Relaxed structures: Ti7C3N4

The amount of S in Ti7C3N4 was varied, by putting it in place of one N atom (site 3 of 4) in cells of 42 and 14 atoms. In each cell the atoms and the lattice relaxed.

Ti7C3N4 (R3m), relaxed in r2SCAN+rVV10:
{"group": "R3m", "cell": {"a": 3.015, "c": 51.783}, "sites": [["C", "3a", 0, 0, 0.0724], ["C", "3a", 0, 0, 0.3567], ["C", "3a", 0, 0, 0.9281], ["N", "3a", 0, 0, 0.2134], ["N", "3a", 0, 0, 0.5001], ["N", "3a", 0, 0, 0.6425], ["N", "3a", 0, 0, 0.7868], ["Ti", "3a", 0, 0, 0.0003], ["Ti", "3a", 0, 0, 0.1436], ["Ti", "3a", 0, 0, 0.285], ["Ti", "3a", 0, 0, 0.4287], ["Ti", "3a", 0, 0, 0.5713], ["Ti", "3a", 0, 0, 0.7145], ["Ti", "3a", 0, 0, 0.8567]]}

S substituting for N (site 3 of 4) in Ti7C3N4 (R3m), 8.33% S, relaxed in r2SCAN:
42
Lattice="-0.2648 2.6245 -4.5697 0.5297 -5.249 0 -17.5595 -0.0035 0" pbc="T T T"
Ti -5.022 0.374 -4.565
Ti -0.317 2.621 -4.568
C -13.625 -2.246 -4.549
N -8.695 -0.012 -4.538
N -16.001 -3.39 -3.046
Ti -12.338 -3.151 -3.046
N -8.436 -2.582 -3.046
Ti -4.758 -2.242 -3.046
C -1.057 -1.874 -3.046
Ti -14.911 -1.504 -3.046
S -11.109 -1.121 -3.046
Ti -7.485 -0.754 -3.046
C -3.759 -0.38 -3.046
Ti -0.053 -0.007 -3.046
C -13.887 0.343 -3.046
Ti -9.985 0.954 -3.046
N -6.392 1.13 -3.046
Ti -2.676 1.497 -3.046
N -8.695 -0.012 -1.555
Ti -14.681 -4.132 -1.523
N -10.871 -3.747 -1.523
Ti -7.12 -3.37 -1.523
C -3.494 -3.003 -1.523
Ti 0.213 -2.628 -1.525
C -13.625 -2.246 -1.544
N -6.126 -1.506 -1.517
Ti -2.411 -1.126 -1.523
N -16.267 -0.752 -1.516
Ti -5.022 0.374 -1.528
C -1.323 0.75 -1.523
Ti -9.691 -1.958 -1.356
Ti -12.624 -0.32 -1.403
Ti -9.426 -4.583 -0.168
Ti -12.359 -2.944 -0.12
N -5.862 -4.13 -0.006
Ti -2.146 -3.751 0
N -16.002 -3.377 -0.007
C -1.058 -1.874 0
Ti -14.946 -1.507 0
N -11.136 -1.123 0
Ti -7.385 -0.745 0
C -3.758 -0.379 0

S substituting for N (site 3 of 4) in Ti7C3N4 (R3m), 8.33% S, relaxed in PBEsol:
42
Lattice="-0.2628 2.6051 -4.5355 0.5256 -5.2102 0 -17.4251 -0.0035 0" pbc="T T T"
C -13.521 -2.228 -4.512
N -8.63 -0.014 -4.5
Ti -4.993 0.371 -4.531
Ti -0.307 2.602 -4.534
N -15.879 -3.364 -3.024
Ti -12.239 -3.122 -3.024
N -8.373 -2.559 -3.024
Ti -4.731 -2.227 -3.024
C -1.053 -1.86 -3.024
Ti -14.809 -1.494 -3.024
S -11.03 -1.113 -3.024
Ti -7.414 -0.748 -3.024
C -3.726 -0.376 -3.024
Ti -0.045 -0.006 -3.024
C -13.78 0.337 -3.024
Ti -9.906 0.937 -3.024
N -6.337 1.12 -3.024
Ti -2.655 1.486 -3.024
Ti -14.569 -4.101 -1.512
N -10.79 -3.72 -1.512
Ti -7.074 -3.345 -1.512
C -3.462 -2.981 -1.512
Ti 0.218 -2.609 -1.513
C -13.521 -2.228 -1.536
N -6.074 -1.493 -1.508
Ti -2.393 -1.118 -1.512
N -16.143 -0.747 -1.506
N -8.63 -0.014 -1.547
Ti -4.993 0.371 -1.516
C -1.316 0.744 -1.512
Ti -9.615 -1.939 -1.355
Ti -12.521 -0.319 -1.397
Ti -9.353 -4.544 -0.157
Ti -12.259 -2.924 -0.115
N -5.811 -4.098 -0.004
Ti -2.13 -3.723 0
N -15.88 -3.352 -0.006
C -1.054 -1.861 0
Ti -14.831 -1.496 0
N -11.053 -1.115 0
Ti -7.337 -0.74 0
C -3.725 -0.376 0

S substituting for N (site 3 of 4) in Ti7C3N4 (R3m), 8.33% S, relaxed in r2SCAN+rVV10:
42
Lattice="-0.2644 2.6197 -4.5613 0.5287 -5.2393 0 -17.5276 -0.0035 0" pbc="T T T"
Ti -5.015 0.373 -4.556
Ti -0.315 2.616 -4.56
C -13.6 -2.241 -4.54
N -8.679 -0.012 -4.529
N -15.971 -3.383 -3.041
Ti -12.314 -3.144 -3.041
N -8.42 -2.577 -3.041
Ti -4.752 -2.238 -3.041
C -1.055 -1.87 -3.041
Ti -14.885 -1.502 -3.041
S -11.09 -1.119 -3.041
Ti -7.468 -0.753 -3.041
C -3.752 -0.379 -3.041
Ti -0.051 -0.007 -3.041
C -13.861 0.342 -3.041
Ti -9.966 0.95 -3.041
N -6.38 1.127 -3.041
Ti -2.671 1.494 -3.041
N -8.679 -0.012 -1.553
Ti -14.653 -4.124 -1.52
N -10.852 -3.741 -1.521
Ti -7.11 -3.364 -1.52
C -3.487 -2.998 -1.521
Ti 0.214 -2.623 -1.522
C -13.6 -2.241 -1.542
N -6.115 -1.502 -1.515
Ti -2.407 -1.124 -1.521
N -16.237 -0.751 -1.514
Ti -5.015 0.373 -1.525
C -1.32 0.749 -1.52
Ti -9.673 -1.953 -1.355
Ti -12.599 -0.32 -1.401
Ti -9.408 -4.573 -0.165
Ti -12.335 -2.939 -0.119
N -5.851 -4.122 -0.005
Ti -2.142 -3.744 0
N -15.973 -3.371 -0.007
C -1.056 -1.871 0
Ti -14.918 -1.505 0
N -11.116 -1.121 0
Ti -7.375 -0.744 0
C -3.752 -0.378 0

S substituting for N (site 3 of 4) in Ti7C3N4 (R3m), 25% S, relaxed in r2SCAN:
14
Lattice="0.2667 -2.6432 -1.5338 0 0 -3.0675 17.8953 2.6954 1.5338" pbc="T T T"
Ti 2.525 -1.525 -3.068
S 6.647 -1.109 -3.068
Ti 10.657 -0.705 -3.068
C 14.317 -0.336 -3.068
Ti 18.02 0.038 -3.068
N 1.188 -0.77 -1.534
Ti 4.764 -0.409 -1.534
N 9.395 0.058 -1.534
Ti 13.056 0.427 -1.534
C 16.747 0.8 -1.534
C 3.577 0.361 0
Ti 8.226 0.83 0
N 11.697 1.18 0
Ti 15.398 1.553 0

S substituting for N (site 3 of 4) in Ti7C3N4 (R3m), 25% S, relaxed in PBEsol:
14
Lattice="0.2644 -2.6205 -1.5206 0 0 -3.0413 17.783 2.6764 1.5206" pbc="T T T"
Ti 2.499 -1.513 -3.041
S 6.599 -1.099 -3.041
Ti 10.596 -0.696 -3.041
C 14.234 -0.329 -3.041
Ti 17.911 0.042 -3.041
N 1.176 -0.764 -1.521
Ti 4.734 -0.405 -1.521
N 9.34 0.06 -1.521
Ti 12.971 0.426 -1.521
C 16.638 0.796 -1.521
C 3.546 0.358 0
Ti 8.176 0.825 0
N 11.632 1.173 0
Ti 15.302 1.544 0

S substituting for N (site 3 of 4) in Ti7C3N4 (R3m), 25% S, relaxed in r2SCAN+rVV10:
14
Lattice="0.2661 -2.6381 -1.5308 0 0 -3.0617 17.8637 2.6905 1.5308" pbc="T T T"
Ti 2.52 -1.522 -3.062
S 6.635 -1.107 -3.062
Ti 10.637 -0.703 -3.062
C 14.292 -0.335 -3.062
Ti 17.989 0.038 -3.062
N 1.186 -0.769 -1.531
Ti 4.758 -0.408 -1.531
N 9.379 0.058 -1.531
Ti 13.031 0.426 -1.531
C 16.718 0.798 -1.531
C 3.571 0.36 0
Ti 8.21 0.828 0
N 11.677 1.178 0
Ti 15.37 1.551 0
